Relaxed structures: Fe4NiGa2

In Fe4NiGa2, a fraction x of the Ga atoms was replaced by In. Every composition used one cell of 14 atoms with 4 of these sites, and the atoms and the lattice relaxed.

Fe4NiGa2 (C2/m), spin-polarized, relaxed in PBEsol (VASP):
{"group": "C2/m", "cell": {"a": 6.91, "b": 3.985, "c": 6.258, "beta": 111.55}, "sites": [["Fe", "4i", 0.0676, 0.5, 0.7024], ["Fe", "4i", 0.1419, 0, 0.4254], ["Ga", "4i", 0.2175, 0.5, 0.1529], ["Ni", "2a", 0, 0, 0]]}

Fe4NiInGa (Cm), spin-polarized, relaxed in PBEsol (VASP):
{"group": "Cm", "cell": {"a": 7.047, "b": 4.06, "c": 6.548, "beta": 110.95}, "sites": [["Fe", "2a", 0.067, 0.5, 0.7012], ["Fe", "2a", 0.1434, 0, 0.43], ["Fe", "2a", 0.3599, 0.5, 0.5797], ["Fe", "2a", 0.4434, 0, 0.3297], ["Ga", "2a", 0.2783, 0, 0.8348], ["In", "2a", 0.2163, 0.5, 0.1491], ["Ni", "2a", 0.4916, 0.5, 0.9754]]}

Fe4NiInGa (Cm), spin-polarized, relaxed in r2SCAN (VASP):
{"group": "Cm", "cell": {"a": 7.172, "b": 4.137, "c": 6.623, "beta": 111.11}, "sites": [["Fe", "2a", 0.0668, 0.5, 0.7006], ["Fe", "2a", 0.1412, 0, 0.4237], ["Fe", "2a", 0.362, 0.5, 0.5862], ["Fe", "2a", 0.4423, 0, 0.3269], ["Ga", "2a", 0.2779, 0, 0.8335], ["In", "2a", 0.2164, 0.5, 0.1492], ["Ni", "2a", 0.4933, 0.5, 0.98]]}

Fe4NiIn2 (C2/m), spin-polarized, relaxed in PBEsol (VASP):
{"group": "C2/m", "cell": {"a": 7.231, "b": 4.176, "c": 6.665, "beta": 111.2}, "sites": [["Fe", "4i", 0.0599, 0.5, 0.6799], ["Fe", "4i", 0.1398, 0, 0.4197], ["In", "4i", 0.2189, 0.5, 0.1566], ["Ni", "2a", 0, 0, 0]]}

Fe4NiIn2 (C2/m), spin-polarized, relaxed in r2SCAN (VASP):
{"group": "C2/m", "cell": {"a": 7.355, "b": 4.248, "c": 6.751, "beta": 111.4}, "sites": [["Fe", "4i", 0.0603, 0.5, 0.6814], ["Fe", "4i", 0.1388, 0, 0.4163], ["In", "4i", 0.2185, 0.5, 0.1553], ["Ni", "2a", 0, 0, 0]]}
